Relaxed structures: LaAuGe

In LaAuGe, every Ge atom was replaced by Al or Sn. Each began in the structure of LaAuGe, and the atoms and the lattice relaxed within its symmetry.

LaAuGe (P63mc), relaxed in r2SCAN (VASP):
{"group": "P6_3mc", "cell": {"a": 4.487, "c": 8.209}, "sites": [["Au", "2b", "1/3", "2/3", 0.7523], ["Ge", "2b", "1/3", "2/3", 0.2193], ["La", "2a", 0, 0, 0.4913]]}

LaAuAl (P63/mmc), unstable to distortion according to a learned potential, relaxed in PBE (VASP):
{"group": "P6_3/mmc", "cell": {"a": 4.62, "c": 7.935}, "sites": [["Al", "2d", "1/3", "2/3", 0.75], ["Au", "2c", "1/3", "2/3", 0.25], ["La", "2a", 0, 0, 0]]}

LaAuSn (P63mc), relaxed in r2SCAN (VASP):
{"group": "P6_3mc", "cell": {"a": 4.762, "c": 8.048}, "sites": [["Au", "2b", "1/3", "2/3", 0.7784], ["La", "2a", 0, 0, 0.48], ["Sn", "2b", "1/3", "2/3", 0.2045]]}

LaAuSn (P63mc), relaxed in PBE (VASP):
{"group": "P6_3mc", "cell": {"a": 4.816, "c": 7.924}, "sites": [["Au", "2b", "1/3", "2/3", 0.7845], ["La", "2a", 0, 0, 0.4775], ["Sn", "2b", "1/3", "2/3", 0.201]]}

LaAuSn (P63mc), held on the lattice of LaAuGe, relaxed in r2SCAN (VASP):
{"group": "P6_3mc", "cell": {"a": 4.487, "c": 8.209}, "sites": [["Au", "2b", "1/3", "2/3", 0.7716], ["La", "2a", 0, 0, 0.4831], ["Sn", "2b", "1/3", "2/3", 0.2083]]}

LaAuSn (P63mc), held on the lattice of LaAuGe, relaxed in PBE (VASP):
{"group": "P6_3mc", "cell": {"a": 4.539, "c": 8.091}, "sites": [["Au", "2b", "1/3", "2/3", 0.7762], ["La", "2a", 0, 0, 0.4819], ["Sn", "2b", "1/3", "2/3", 0.2049]]}
